Relaxed structures: Fe4Rh5Zn

Films of Fe4Rh5Zn were cut with (110) or (101) faces. Each has the bulk's composition, and bare surfaces. Indices refer to the conventional cell of the ordered crystal (P4/mmm). On the cubic axes of the simpler crystal in which Fe and Zn aren't told apart, (110) is of the type {110} and (101) is of the type {510}. The in-plane lattice was held at the bulk's, and all atoms relaxed.

The (101) surface of Fe4Rh5Zn (P4/mmm), 11.6 Å film, spin-polarized, relaxed in r2SCAN:
40
Lattice="15.2298 0 0 0 2.994 0 0 0 24.0584" pbc="T T F"
Fe 1.596 0 6.58
Rh 9.199 1.497 6.595
Fe 4.275 0 7.071
Rh 12.054 1.497 7.184
Zn 7.316 0 7.509
Rh 15.014 1.497 7.687
Fe 10.275 0 8.173
Rh 2.676 1.497 8.274
Fe 13.197 0 8.744
Rh 5.553 1.497 8.682
Fe 0.855 0 9.389
Rh 8.525 1.497 9.36
Fe 3.915 0 10.015
Rh 11.433 1.497 10.009
Zn 6.721 0 10.501
Rh 14.338 1.497 10.589
Fe 9.599 0 11.099
Rh 2.079 1.497 11.154
Fe 12.565 0 11.741
Rh 4.973 1.497 11.758
Fe 0.314 0 12.317
Rh 7.907 1.497 12.301
Rh 10.801 1.497 12.905
Fe 3.28 0 12.959
Rh 13.771 1.497 13.47
Zn 6.159 0 13.557
Fe 8.964 0 14.043
Rh 1.447 1.497 14.049
Fe 12.024 0 14.67
Rh 4.355 1.497 14.698
Fe 14.913 0 15.315
Rh 7.326 1.497 15.377
Rh 10.204 1.497 15.784
Fe 2.605 0 15.886
Rh 13.095 1.497 16.372
Zn 5.564 0 16.55
Rh 0.825 1.497 16.875
Fe 8.605 0 16.987
Fe 11.284 0 17.479
Rh 3.68 1.497 17.463

The (101) surface of Fe4Rh5Zn (P4/mmm), 11.6 Å film, spin-polarized, relaxed in PBEsol:
40
Lattice="15.1112 0 0 0 2.9683 0 0 0 24.0584" pbc="T T F"
Fe 1.534 0 6.659
Rh 9.149 1.484 6.66
Fe 4.233 0 7.13
Rh 11.972 1.484 7.231
Zn 7.232 0 7.508
Rh 14.869 1.484 7.704
Fe 10.211 0 8.224
Rh 2.643 1.484 8.305
Rh 5.51 1.484 8.722
Fe 13.105 0 8.803
Fe 0.844 0 9.421
Rh 8.452 1.484 9.371
Fe 3.864 0 10.029
Rh 11.348 1.484 10.021
Zn 6.665 0 10.518
Rh 14.218 1.484 10.597
Fe 9.538 0 11.108
Rh 2.067 1.484 11.17
Fe 12.472 0 11.765
Rh 4.93 1.484 11.769
Fe 0.307 0 12.293
Rh 7.849 1.484 12.289
Rh 10.712 1.484 12.889
Fe 3.241 0 12.951
Zn 6.115 0 13.541
Rh 13.672 1.484 13.461
Fe 8.915 0 14.029
Rh 1.431 1.484 14.037
Fe 11.936 0 14.637
Rh 4.327 1.484 14.687
Fe 14.786 0 15.256
Rh 7.269 1.484 15.337
Fe 2.569 0 15.835
Rh 10.137 1.484 15.753
Rh 13.021 1.484 16.355
Zn 5.547 0 16.55
Rh 0.807 1.484 16.827
Fe 8.546 0 16.929
Fe 11.246 0 17.4
Rh 3.63 1.484 17.398
